Crystal record: Ba2SrMgS4 (Cmmm)

This crystal was modelled from Sr3CaS4 (Cmmm) by replacing 66.7% of the Sr by Ba in an ordered pattern, then replacing Ca by Mg.

Method
r2SCAN: meta-GGA DFT (our DFT code), gave the structure
G0W0@r2SCAN: many-body GW (VASP), at the r2SCAN geometry
PBEsol: plane-wave DFT (our DFT code), relaxed for itself

Computing times, on virtual CPUs of a shared AMD EPYC server
Method | k-points | One run
r2SCAN (our DFT code) | 4×4×6 | 43 s on 1 CPU
PBEsol (our DFT code) | 4×4×6 | 30 s on 1 CPU
r2SCAN+rVV10 (VASP) | 4×4×6 | not given
mTASK (VASP) | 4×4×6 | not given
HSE06 (our DFT code) | 2×2×3 | 30 s on 1 CPU
RS-DDH (our DFT code) | 2×2×3 | 34 s on 1 CPU
G0W0@r2SCAN (VASP) | 2×2×4 | not given
evGW0@r2SCAN (VASP) | 2×2×4 | not given
G0W0+BSE (VASP) | 4×4×6 | not given
One run is the wall time to compute the 8-atom cell from scratch, at fixed geometry with those k-points, plus any analysis of its bands, orbitals and charges, which differs between methods. One run of RS-DDH (our DFT code) leaves out the run for its permittivity. The time of a method with +BSE in its name includes its semilocal bands and screening, but not the run whose gap it borrows.

A machine-learned potential finds that this structure, once disturbed, distorts and gains at least 39 meV per atom. The G0W0@r2SCAN gap is rough, as its basis and k-mesh aren't fully converged. The formation energy's elemental references include the S8 molecule.

Structure
Orthorhombic, Cmmm (No. 65), with a = 8.644 Å, b = 12.117 Å, c = 4.376 Å
S 4h (0.247, 0, 1/2), 4i (0, 0.2825, 0)
Mg 2b (0, 1/2, 0)
Sr 2a (0, 0, 0)
Ba 4f (1/4, 1/4, 1/2)

Properties
Band gap (eV): r2SCAN gives 2.67, G0W0@r2SCAN gives 3.71, PBEsol gives 2.06
Formation energy (eV/atom): r2SCAN gives −2.073, PBEsol gives −1.832
Volume per atom (Å³): r2SCAN gives 28.65, PBEsol gives 27.50
Bulk modulus (GPa): PBEsol gives 47
Mean electronic permittivity: r2SCAN gives 4.59, PBEsol gives 5.28
Shear modulus (GPa): PBEsol gives 26

In r2SCAN the gap is direct; the valence edge is mainly S p; the conduction edge is mainly Ba d and Sr d. The self-consistent evGW0@r2SCAN in the program VASP gives a band gap of 3.79 eV. Excitons were added by the Bethe-Salpeter equation (G0W0+BSE, in VASP), on r2SCAN bands moved rigidly to the gap of G0W0@r2SCAN. The equation's k-mesh and limited bands can put its refractive index 5% off, or 10% near the absorption edge. Too narrow a borrowed gap puts the excitons too low by as much, and an index too high. In G0W0+BSE, the mean refractive index at 589 nm is 2.34.

Stability
At 0 K, r2SCAN finds it unstable, with imaginary vibration at the zone centre (down to 126i cm⁻¹).